Relaxed structures: Pd3Sb2

One point defect at a time was put into Pd3Sb2: Sb vacancy; Pd interstitial. The perfect cell has 30 atoms. Its lattice was held, and the atoms relaxed.

A neutral Sb vacancy in Pd3Sb2 (Ibam), 30-atom cell, relaxed in r2SCAN:
29
Lattice="6.6024 0 0 -3.3012 -5.4566 -7.9708 -3.3012 5.4566 -7.9708" pbc="T T T"
Pd 0.078 0.063 -14.592
Sb -1.574 -1.56 -13.285
Pd -4.179 -1.053 -13.285
Pd -2.384 1.165 -13.285
Pd 0.078 0.063 -11.978
Sb 1.62 -1.634 -10.657
Pd -2.392 -1.16 -10.583
Pd -4.211 1.083 -10.557
Sb -1.633 1.624 -10.649
Pd -0.047 -0.065 -9.283
Pd -0.91 -4.373 -8.042
Sb 1.597 1.654 -7.987
Pd 0.909 4.296 -8.016
Sb 1.668 -3.832 -7.949
Pd 2.415 -1.17 -7.946
Pd -2.408 1.134 -7.909
Sb -1.681 3.822 -7.941
Sb -1.611 -1.771 -7.833
Pd 0.004 -0.01 -6.633
Sb 1.608 -1.69 -5.314
Pd 4.145 -1.001 -5.314
Pd 2.368 1.246 -5.314
Sb -1.612 1.708 -5.314
Pd 0.004 -0.01 -3.995
Sb 4.992 -1.771 -2.794
Pd 2.415 -1.17 -2.681
Pd 4.195 1.134 -2.718
Sb 1.597 1.654 -2.64
Pd -0.047 -0.065 -1.345

A neutral Sb vacancy in Pd3Sb2 (Ibam), 30-atom cell, relaxed in PBEsol:
29
Lattice="6.5104 0 0 -3.2552 -5.4301 -7.898 -3.2552 5.4301 -7.898" pbc="T T T"
Pd 0.076 0.066 -14.459
Sb -1.547 -1.579 -13.163
Pd -4.131 -1.03 -13.163
Pd -2.366 1.14 -13.163
Pd 0.076 0.066 -11.868
Sb 1.586 -1.656 -10.554
Pd -2.353 -1.129 -10.495
Pd -4.157 1.057 -10.467
Sb -1.601 1.645 -10.549
Pd -0.05 -0.068 -9.197
Pd -0.902 -4.373 -7.961
Sb 1.654 -3.785 -7.88
Pd 2.379 -1.138 -7.883
Sb 1.565 1.675 -7.918
Sb -1.669 3.774 -7.874
Pd 0.902 4.302 -7.934
Sb -1.579 -1.789 -7.753
Pd -2.371 1.106 -7.843
Pd 0.009 -0.008 -6.573
Sb 1.583 -1.706 -5.265
Pd 4.096 -0.974 -5.265
Pd 2.333 1.216 -5.265
Sb -1.574 1.728 -5.265
Pd 0.009 -0.008 -3.958
Sb 4.932 -1.789 -2.777
Pd 4.14 1.106 -2.688
Pd 2.379 -1.138 -2.648
Sb 1.565 1.675 -2.612
Pd -0.05 -0.068 -1.333

A neutral Pd interstitial in Pd3Sb2 (Ibam), 30-atom cell, relaxed in r2SCAN:
{"group": "C2", "cell": {"a": 17.255, "b": 10.913, "c": 6.602, "beta": 112.5}, "sites": [["Pd", "2a", 0, 0.0235, 0], ["Pd", "2a", 0, 0.27, 0], ["Pd", "2b", 0, 0.7541, 0.5], ["Pd", "4c", 0.079, 0.145, 0.4235], ["Pd", "4c", 0.0819, 0.3533, 0.7132], ["Pd", "4c", 0.0829, 0.6427, 0.2188], ["Pd", "4c", 0.099, 0.8395, 0.957], ["Pd", "4c", 0.1661, 0.2508, 0.1653], ["Pd", "4c", 0.1679, 0.7441, 0.6658], ["Pd", "4c", 0.2388, 0.6452, 0.1075], ["Pd", "4c", 0.2474, 0.3539, 0.6129], ["Sb", "4c", 0.0784, 0.5949, 0.8179], ["Sb", "4c", 0.0852, 0.4064, 0.3301], ["Sb", "4c", 0.0886, 0.8962, 0.3455], ["Sb", "4c", 0.098, 0.1066, 0.8251], ["Sb", "4c", 0.2459, 0.4035, 0.0059], ["Sb", "4c", 0.2487, 0.0958, 0.491]]}

A neutral Pd interstitial in Pd3Sb2 (Ibam), 30-atom cell, relaxed in PBEsol:
{"group": "C2", "cell": {"a": 17.085, "b": 10.86, "c": 6.51, "beta": 112.4}, "sites": [["Pd", "2a", 0, 0.2276, 0], ["Pd", "2a", 0, 0.473, 0], ["Pd", "2b", 0, 0.7467, 0.5], ["Pd", "4c", 0.0767, 0.3519, 0.7346], ["Pd", "4c", 0.0814, 0.1497, 0.4508], ["Pd", "4c", 0.0827, 0.8543, 0.9478], ["Pd", "4c", 0.0977, 0.659, 0.2427], ["Pd", "4c", 0.1656, 0.2513, 0.1681], ["Pd", "4c", 0.168, 0.7562, 0.6715], ["Pd", "4c", 0.2371, 0.853, 0.3695], ["Pd", "4c", 0.2477, 0.1483, 0.8831], ["Sb", "4c", 0.078, 0.9082, 0.3413], ["Sb", "4c", 0.0865, 0.0907, 0.8435], ["Sb", "4c", 0.0876, 0.6018, 0.8291], ["Sb", "4c", 0.1, 0.3985, 0.3775], ["Sb", "4c", 0.2451, 0.0955, 0.4837], ["Sb", "4c", 0.2479, 0.4063, 0.006]]}
